Relaxed structures: MoWO6

In MoWO6, one W atom in 4 was replaced by V, Nb or Ta. All runs used one cell of 32 atoms, in which the atoms and the lattice relaxed.

Ta substituting for W in MoWO6 (P4mm), 1 in 4, relaxed in r2SCAN (VASP):
{"group": "I4mm", "cell": {"a": 10.646, "c": 8.015}, "sites": [["Mo", "8c", 0.2496, 0.2496, 0.9605], ["O", "2a", 0, 0, 0.2645], ["O", "2a", 0, 0, 0.7528], ["O", "4b", 0, 0.5, 0.2531], ["O", "8c", 0.126, 0.126, 0.5043], ["O", "8c", 0.129, 0.129, 0.9988], ["O", "8c", 0.2484, 0.2484, 0.2476], ["O", "16e", 0.124, 0.3745, 0.4987], ["Ta", "2a", 0, 0, 0.0394], ["W", "2a", 0, 0, 0.5332], ["W", "4b", 0, 0.5, 0.0345]]}
